Relaxed structures: Co3CdN

In Co3CdN, the spins of the Co atoms were started parallel, alternating in sign from one plane of Co to the next, or absent. The atoms, the lattice and the sizes of the moments relaxed in each state.

Co3CdN (Pm-3m), spins ferromagnetic, relaxed in PBEsol (VASP):
{"group": "Pm-3m", "cell": {"a": 3.787}, "sites": [["Cd", "1a", 0, 0, 0], ["Co", "3c", 0, 0.5, 0.5], ["N", "1b", 0.5, 0.5, 0.5]]}

Co3CdN (started in Pm-3m), spins alternating (111) planes, relaxed in PBEsol (VASP):
{"group": "R-3m", "cell": {"a": 5.346, "c": 6.501}, "sites": [["Cd", "3a", 0, 0, 0], ["Co", "9e", 0, 0.5, 0], ["N", "3b", 0, 0, 0.5]]}

Co3CdN (Pm-3m), no spin, relaxed in PBEsol (VASP):
{"group": "Pm-3m", "cell": {"a": 3.767}, "sites": [["Cd", "1a", 0, 0, 0], ["Co", "3c", 0, 0.5, 0.5], ["N", "1b", 0.5, 0.5, 0.5]]}
